Relaxed structures: AlCo15Si16

A second Al atom was put on Co sites at different distances from the first, in Al-doped CoSi. All runs used one cell of 32 atoms, in which the atoms and the lattice relaxed.

AlCo15Si16 (R3), relaxed in r2SCAN:
{"group": "R3", "cell": {"a": 12.45, "c": 7.687}, "sites": [["Al", "3a", 0, 0, 0.9003], ["Co", "9b", 0.0484, 0.6989, 0.6987], ["Co", "9b", 0.0505, 0.1972, 0.705], ["Co", "9b", 0.1355, 0.0154, 0.3682], ["Co", "9b", 0.1622, 0.4597, 0.6969], ["Co", "9b", 0.1633, 0.3341, 0.2285], ["Si", "3a", 0, 0, 0.5816], ["Si", "9b", 0.0023, 0.5014, 0.5924], ["Si", "9b", 0.0182, 0.3831, 0.135], ["Si", "9b", 0.0212, 0.8778, 0.1516], ["Si", "9b", 0.03, 0.8128, 0.4704], ["Si", "9b", 0.1808, 0.7239, 0.4595]]}

AlCo15Si16 (R3), relaxed in PBEsol:
{"group": "R3", "cell": {"a": 12.458, "c": 7.691}, "sites": [["Al", "3a", 0, 0, 0.9002], ["Co", "9b", 0.0487, 0.699, 0.6987], ["Co", "9b", 0.0502, 0.1971, 0.7048], ["Co", "9b", 0.1356, 0.0153, 0.3681], ["Co", "9b", 0.1621, 0.4596, 0.697], ["Co", "9b", 0.1634, 0.3341, 0.2285], ["Si", "3a", 0, 0, 0.5811], ["Si", "9b", 0.0026, 0.5014, 0.592], ["Si", "9b", 0.0184, 0.3832, 0.1354], ["Si", "9b", 0.0214, 0.8782, 0.1515], ["Si", "9b", 0.0298, 0.8125, 0.4705], ["Si", "9b", 0.1808, 0.7238, 0.4598]]}

AlCo7Si8 (P1), close pair, relaxed in r2SCAN:
32
Lattice="-4.4224 4.4083 4.4671 4.4092 -4.3785 4.4241 4.4936 4.4925 4.4537" pbc="T T T"
Si -0.296 0.563 2.624
Co 1.744 -0.424 2.656
Co 2.797 1.755 4.007
Si 0.476 2.653 4.031
Si 2.755 4.034 4.746
Si 2.474 -0.452 4.843
Co 0.431 0.49 4.869
Al 4.832 0.49 4.928
Si -1.777 3.994 4.887
Co -3.948 4.863 4.934
Co 0.591 4.879 5.024
Co 4 -1.552 6.154
Si 1.854 1.675 6.203
Co -0.382 2.661 6.176
Co 3.949 2.713 6.221
Si 6.304 1.944 6.285
Si -0.555 4.84 6.992
Co 6.18 -0.341 7.069
Si -0.407 0.44 7.086
Al 1.833 3.999 7.137
Co 1.794 -0.413 7.165
Si 4.005 0.498 7.305
Co 7.112 1.843 8.427
Co 2.635 1.95 8.433
Si 0.347 2.532 8.429
Co 2.615 6.107 8.432
Si 4.86 2.714 8.467
Si 0.492 7.204 8.489
Si 2.82 4.075 9.466
Si 1.812 1.903 10.671
Si 6.289 2.001 10.658
Co 4.055 2.718 10.706

AlCo7Si8 (P1), close pair, relaxed in PBEsol:
32
Lattice="-4.4268 4.4121 4.4707 4.4119 -4.3826 4.4264 4.4945 4.4946 4.4557" pbc="T T T"
Si -0.3 0.556 2.621
Co 1.747 -0.422 2.659
Co 2.796 1.758 4.009
Si 0.473 2.654 4.036
Si 2.753 4.038 4.748
Si 2.473 -0.452 4.843
Co 0.426 0.49 4.871
Al 4.833 0.488 4.934
Si -1.781 4.002 4.89
Co -3.951 4.864 4.937
Co 0.589 4.883 5.027
Co 3.997 -1.556 6.161
Si 1.856 1.676 6.203
Co -0.386 2.664 6.182
Co 3.954 2.714 6.222
Si 6.31 1.947 6.29
Si -0.552 4.845 6.999
Co 6.181 -0.341 7.072
Si -0.406 0.439 7.089
Al 1.833 3.998 7.141
Co 1.794 -0.412 7.167
Si 4.006 0.497 7.31
Co 7.115 1.842 8.432
Co 2.63 1.951 8.435
Si 0.342 2.533 8.439
Co 2.621 6.114 8.438
Si 4.857 2.713 8.471
Si 0.491 7.204 8.491
Si 2.817 4.077 9.471
Si 1.81 1.907 10.679
Si 6.292 1.998 10.669
Co 4.055 2.716 10.711

AlCo7Si8 (P1), middle pair, relaxed in r2SCAN:
32
Lattice="-4.4207 4.4496 4.4414 4.4503 -4.4216 4.4431 4.4745 4.4737 4.4711" pbc="T T T"
Si 1.752 1.825 1.987
Co 1.766 -0.437 2.661
Co 2.879 1.743 4.028
Si 0.458 2.661 4.018
Si 2.545 -0.468 4.867
Co 0.487 0.51 4.854
Si -1.785 3.886 4.869
Si 2.691 4.032 4.919
Si 1.834 1.828 6.121
Co 4.009 -1.653 6.178
Co -0.407 2.662 6.191
Si 6.321 1.877 6.334
Co 4.005 2.632 6.301
Si 1.813 6.249 6.288
Si -0.473 4.864 6.929
Co 6.252 -0.387 7.087
Co 1.819 -0.328 7.121
Si -0.365 0.453 7.076
Si 4.053 4.907 7.105
Si 4.088 0.392 7.189
Co 1.783 3.924 7.316
Si 0.278 2.601 8.398
Co 2.619 6.235 8.432
Si 0.463 7.297 8.438
Co 7.129 1.743 8.495
Al 2.669 1.855 8.499
Si 5.019 2.695 8.496
Co 4.899 0.485 9.337
Al 0.491 4.955 9.289
Co 0.614 0.562 9.354
Si 2.844 4.213 9.403
Co 3.992 2.691 10.581

AlCo7Si8 (P1), middle pair, relaxed in PBEsol:
32
Lattice="-4.4253 4.4529 4.4442 4.454 -4.4261 4.4461 4.4758 4.4748 4.4729" pbc="T T T"
Si 1.754 1.834 1.984
Co 1.766 -0.434 2.663
Co 2.879 1.742 4.025
Si 0.45 2.657 4.019
Si 2.545 -0.465 4.868
Co 0.483 0.506 4.858
Si -1.789 3.889 4.874
Si 2.686 4.032 4.919
Si 1.837 1.827 6.122
Co 4.006 -1.658 6.183
Co -0.402 2.666 6.196
Si 6.328 1.879 6.34
Co 4.009 2.633 6.298
Si 1.811 6.252 6.296
Si -0.47 4.866 6.932
Co 6.255 -0.389 7.096
Co 1.824 -0.331 7.126
Si -0.361 0.452 7.08
Si 4.052 4.899 7.106
Si 4.09 0.392 7.19
Co 1.78 3.924 7.318
Si 0.277 2.603 8.412
Co 2.624 6.235 8.439
Si 0.46 7.301 8.443
Co 7.133 1.738 8.501
Al 2.666 1.854 8.502
Si 5.02 2.692 8.501
Co 4.904 0.483 9.339
Al 0.487 4.96 9.293
Co 0.613 0.56 9.362
Si 2.837 4.208 9.409
Co 3.995 2.691 10.59

AlCo7Si8 (P1), far pair, relaxed in r2SCAN:
32
Lattice="-4.4146 4.4292 4.4516 4.464 -4.3918 4.4634 4.491 4.4561 4.501" pbc="T T T"
Si -0.428 0.459 2.638
Co 1.761 -0.392 2.674
Si 0.453 2.518 3.954
Co 2.795 1.756 4.062
Co 4.912 -3.9 4.949
Si 2.539 -0.452 4.885
Co 0.472 0.51 4.943
Si -1.9 3.959 4.879
Si 2.833 3.987 4.942
Al 0.537 4.883 4.928
Co -0.367 2.798 6.148
Co 4.072 -1.612 6.154
Si 1.876 1.853 6.266
Co 4.096 2.615 6.25
Si 6.357 1.896 6.4
Si 1.917 6.306 6.394
Co 1.785 -0.373 7.132
Si 3.968 0.446 7.137
Si -0.403 0.478 7.095
Si -0.472 4.856 7.132
Co 6.219 -0.395 7.225
Co 1.78 4.015 7.219
Si 0.478 2.537 8.411
Co 2.82 1.775 8.519
Si 4.914 2.811 8.492
Si 0.475 7.221 8.486
Co 7.078 1.758 8.565
Co 2.639 6.169 8.559
Si 2.858 4.005 9.4
Al 0.562 4.902 9.385
Si 1.9 1.872 10.724
Co 4.12 2.634 10.708

AlCo7Si8 (P1), far pair, relaxed in PBEsol:
32
Lattice="-4.4207 4.4342 4.4541 4.4674 -4.3987 4.4651 4.4901 4.4567 4.5009" pbc="T T T"
Si -0.429 0.455 2.636
Co 1.761 -0.392 2.674
Si 0.445 2.52 3.955
Co 2.789 1.76 4.06
Co 4.914 -3.908 4.95
Si 2.539 -0.45 4.884
Co 0.47 0.508 4.944
Si -1.905 3.966 4.878
Si 2.829 3.985 4.942
Al 0.536 4.885 4.931
Co -0.373 2.799 6.149
Co 4.071 -1.617 6.155
Si 1.875 1.857 6.267
Co 4.1 2.611 6.251
Si 6.361 1.893 6.406
Si 1.917 6.31 6.401
Co 1.785 -0.374 7.134
Si 3.969 0.442 7.142
Si -0.406 0.472 7.095
Si -0.476 4.858 7.137
Co 6.221 -0.399 7.227
Co 1.777 4.018 7.222
Si 0.469 2.538 8.415
Co 2.812 1.778 8.519
Si 4.913 2.807 8.494
Si 0.469 7.223 8.488
Co 7.084 1.754 8.571
Co 2.64 6.17 8.565
Si 2.853 4.003 9.402
Al 0.559 4.903 9.39
Si 1.898 1.875 10.727
Co 4.124 2.629 10.711
